Cu2ZnZrSe4 (Aem2)

Cu2ZnZrSe4 was derived from Cu2ZnSnSe4 (I-42m) by replacing Sn by Zr, then rearranging the Cu and Zr atoms into a pattern of space group Aem2.

Method
VASP relaxed the cell in r2SCAN, with PBE PAW potentials (Cu, Zn, Se, Zr_sv), a 500 eV cutoff, Gaussian smearing of 0.1 eV. That geometry also served for the hybrid HSE06 (VASP). A copy was also relaxed with PBEsol (VASP).

Computing times, on virtual CPUs of a shared Intel Xeon server
Method | k-points | One run
r2SCAN (VASP) | 5×5×4 | not given
r2SCAN (GPAW) | 5×5×4 | 20 min on 8 CPUs
PBEsol (VASP) | 5×5×4 | not given
revPBE0 (VASP) | 3×3×2 | not given
HSE06 (VASP) | 3×3×2 | not given
One run is the wall time to compute the 16-atom cell from scratch, at fixed geometry with those k-points, plus any analysis of its bands, orbitals and charges, which differs between methods.

Structure
{"space_group": "Aem2 (No. 39)", "abc_angstrom": [7.95, 8.156, 11.446], "angles": [90, 90, 90], "sites": [["Cu", "4a", 0, 0, 0.0126], ["Zr", "4b", 0.5, 0, 0.4911], ["Zn", "4c", 0.2101, 0.25, 0.7476], ["Se", "8d", 0.2353, 0.0003, 0.8698], ["Se", "4c", 0.0194, 0.25, 0.119], ["Se", "4c", 0.5057, 0.25, 0.1333], ["Cu", "4c", 0.2456, 0.25, 0.2566]]}

Stability
At 0 K, the machine-learned potential PET-OMat-S finds no imaginary vibration at the zone centre. In r2SCAN another ordering, of space group Ama2, lies 76 meV/atom lower.

Properties
Property | Method and value
Band gap (eV) | r2SCAN gives 0.00, HSE06 gives 0.51, PBEsol gives 0.00
Formation energy (eV/atom) | r2SCAN gives −0.704, PBEsol gives −0.533
Volume per atom (Å³) | r2SCAN gives 23.19, PBEsol gives 22.53

It has no band gap in r2SCAN. revPBE0 typically makes a semiconductor's gap 0.6 eV too wide. The hybrid revPBE0 in the program VASP disagrees on the band gap, giving 1.15 eV.